Relaxed structures: MnPt2Cu5

One point defect at a time was put into MnPt2Cu5: Mn vacancy; Pt-on-Mn antisite; Pt vacancy. The perfect cell has 32 atoms. Its lattice was held, and the atoms relaxed.

MnPt2Cu5 (Pbam), spin-polarized, relaxed in r2SCAN:
{"group": "Pbam", "cell": {"a": 5.267, "b": 10.532, "c": 3.709}, "sites": [["Cu", "2c", 0, 0.5, 0], ["Cu", "4g", 0.004, 0.2514, 0], ["Cu", "4h", 0.2471, 0.372, 0.5], ["Mn", "2a", 0, 0, 0], ["Pt", "4h", 0.2479, 0.6247, 0.5]]}

MnPt2Cu5 (Pbam), spin-polarized, relaxed in PBEsol:
{"group": "Pbam", "cell": {"a": 5.227, "b": 10.453, "c": 3.678}, "sites": [["Cu", "2c", 0, 0.5, 0], ["Cu", "4g", 0.0023, 0.2503, 0], ["Cu", "4h", 0.2472, 0.3724, 0.5], ["Mn", "2a", 0, 0, 0], ["Pt", "4h", 0.25, 0.1239, 0.5]]}

A neutral Mn vacancy in MnPt2Cu5 (Pbam), 32-atom cell, spin-polarized, relaxed in r2SCAN:
{"group": "C2/m", "cell": {"a": 10.534, "b": 7.418, "c": 10.532, "beta": 90.0}, "sites": [["Cu", "2c", 0, 0, 0.5], ["Cu", "2d", 0, 0.5, 0.5], ["Cu", "4i", 0.0005, 0.5, 0.7496], ["Cu", "4i", 0.0018, 0, 0.7561], ["Cu", "4i", 0.2457, 0, 0.9989], ["Cu", "4i", 0.2481, 0.5, 0.2463], ["Cu", "4i", 0.2498, 0.5, 0.7545], ["Cu", "8j", 0.1229, 0.2482, 0.6291], ["Cu", "8j", 0.1244, 0.246, 0.125], ["Mn", "2b", 0, 0.5, 0], ["Mn", "4i", 0.2489, 0.5, 0.4998], ["Pt", "8j", 0.1241, 0.248, 0.3738], ["Pt", "8j", 0.1254, 0.2492, 0.8773]]}

A neutral Mn vacancy in MnPt2Cu5 (Pbam), 32-atom cell, spin-polarized, relaxed in PBEsol:
{"group": "C2/m", "cell": {"a": 10.454, "b": 7.356, "c": 10.453, "beta": 90.0}, "sites": [["Cu", "2c", 0, 0, 0.5], ["Cu", "2d", 0, 0.5, 0.5], ["Cu", "4i", 0.0001, 0, 0.2436], ["Cu", "4i", 0.0008, 0.5, 0.2493], ["Cu", "4i", 0.2466, 0, 0.9989], ["Cu", "4i", 0.2484, 0.5, 0.7534], ["Cu", "4i", 0.2497, 0, 0.7519], ["Cu", "8j", 0.1225, 0.2484, 0.6286], ["Cu", "8j", 0.1259, 0.2481, 0.1255], ["Mn", "2b", 0, 0.5, 0], ["Mn", "4i", 0.2489, 0.5, 0.4998], ["Pt", "8j", 0.1235, 0.2489, 0.8782], ["Pt", "8j", 0.1257, 0.2481, 0.3749]]}

A neutral Pt-on-Mn antisite in MnPt2Cu5 (Pbam), 32-atom cell, spin-polarized, relaxed in r2SCAN:
{"group": "C2/m", "cell": {"a": 10.534, "b": 7.418, "c": 10.532, "beta": 90.0}, "sites": [["Cu", "2c", 0, 0, 0.5], ["Cu", "2d", 0, 0.5, 0.5], ["Cu", "4i", 0.0021, 0.5, 0.7471], ["Cu", "4i", 0.0059, 0, 0.7493], ["Cu", "4i", 0.245, 0.5, 0.2478], ["Cu", "4i", 0.2462, 0, 0.25], ["Cu", "4i", 0.2486, 0, 0.9972], ["Cu", "8j", 0.1239, 0.2496, 0.1271], ["Cu", "8j", 0.1242, 0.2498, 0.6272], ["Mn", "2b", 0, 0.5, 0], ["Mn", "4i", 0.2499, 0.5, 0.499], ["Pt", "2a", 0, 0, 0], ["Pt", "8j", 0.1232, 0.2492, 0.3754], ["Pt", "8j", 0.1296, 0.2571, 0.8724]]}

A neutral Pt-on-Mn antisite in MnPt2Cu5 (Pbam), 32-atom cell, spin-polarized, relaxed in PBEsol:
{"group": "C2/m", "cell": {"a": 10.454, "b": 7.356, "c": 10.453, "beta": 90.0}, "sites": [["Cu", "2c", 0, 0, 0.5], ["Cu", "2d", 0, 0.5, 0.5], ["Cu", "4i", 0.0008, 0.5, 0.7476], ["Cu", "4i", 0.0049, 0, 0.7492], ["Cu", "4i", 0.2465, 0, 0.251], ["Cu", "4i", 0.2471, 0.5, 0.2494], ["Cu", "4i", 0.2492, 0, 0.9964], ["Cu", "8j", 0.1241, 0.2502, 0.6266], ["Cu", "8j", 0.1244, 0.2511, 0.1272], ["Mn", "2b", 0, 0.5, 0], ["Mn", "4i", 0.25, 0, 0.5011], ["Pt", "2a", 0, 0, 0], ["Pt", "8j", 0.1245, 0.2493, 0.3763], ["Pt", "8j", 0.1284, 0.2581, 0.8731]]}

A neutral Pt vacancy in MnPt2Cu5 (Pbam), 32-atom cell, spin-polarized, relaxed in r2SCAN:
31
Lattice="-5.2668 0 -3.7092 5.2668 0 -3.7092 0 -10.5324 0" pbc="T T T"
Mn 0.038 -10.49 -7.379
Cu 0.007 -7.897 -7.405
Cu -1.343 -9.168 -5.564
Cu 1.279 -6.677 -5.564
Pt -1.308 -6.602 -5.564
Pt 1.312 -3.961 -5.564
Cu -1.298 -3.916 -5.564
Pt -1.272 -1.283 -5.564
Cu 1.37 -1.337 -5.564
Cu 2.597 -7.955 -3.753
Cu -2.63 -10.517 -3.691
Mn 0.038 -10.49 -3.749
Cu 2.637 -10.517 -3.727
Cu -2.67 -7.955 -3.665
Cu 0.007 -7.897 -3.722
Mn -2.644 -5.285 -3.704
Cu -0.008 -5.274 -3.709
Mn 2.622 -5.285 -3.714
Cu 5.259 -5.274 -3.709
Cu -2.631 -2.611 -3.711
Cu 0.001 -2.632 -3.705
Cu 2.636 -2.611 -3.708
Cu -1.371 -9.188 -1.855
Pt 1.323 -9.213 -1.855
Pt -1.349 -6.602 -1.855
Cu 1.281 -6.622 -1.855
Pt 1.314 -3.951 -1.855
Cu -1.292 -3.911 -1.855
Pt -1.312 -1.271 -1.855
Cu 1.358 -1.332 -1.855
Cu 0.001 -2.632 -0.004

A neutral Pt vacancy in MnPt2Cu5 (Pbam), 32-atom cell, spin-polarized, relaxed in PBEsol:
31
Lattice="-5.2271 0 -3.6779 5.2271 0 -3.6779 0 -10.4534 0" pbc="T T T"
Cu -0.002 -5.238 -7.353
Mn 0.021 -10.419 -7.33
Cu 0.013 -7.86 -7.333
Cu -1.315 -9.11 -5.517
Cu 1.277 -6.613 -5.517
Pt -1.306 -6.546 -5.517
Cu -1.288 -3.893 -5.517
Pt 1.313 -3.935 -5.517
Pt -1.268 -1.264 -5.517
Cu 1.344 -1.303 -5.517
Cu -2.627 -10.431 -3.653
Mn 0.021 -10.419 -3.704
Cu 2.6 -10.431 -3.703
Cu 0.013 -7.86 -3.701
Cu 2.582 -7.881 -3.72
Mn -2.619 -5.245 -3.672
Cu -0.002 -5.238 -3.68
Mn 2.608 -5.245 -3.684
Cu -2.611 -2.602 -3.678
Cu 0.001 -2.602 -3.677
Cu 2.616 -2.602 -3.678
Cu -2.645 -7.881 -3.636
Pt 1.309 -9.152 -1.839
Cu -1.355 -9.119 -1.839
Cu 1.281 -6.57 -1.839
Pt -1.334 -6.543 -1.839
Cu -1.283 -3.889 -1.839
Pt 1.313 -3.932 -1.839
Pt -1.303 -1.258 -1.839
Cu 1.339 -1.32 -1.839
Cu 0.001 -2.602 -0.001
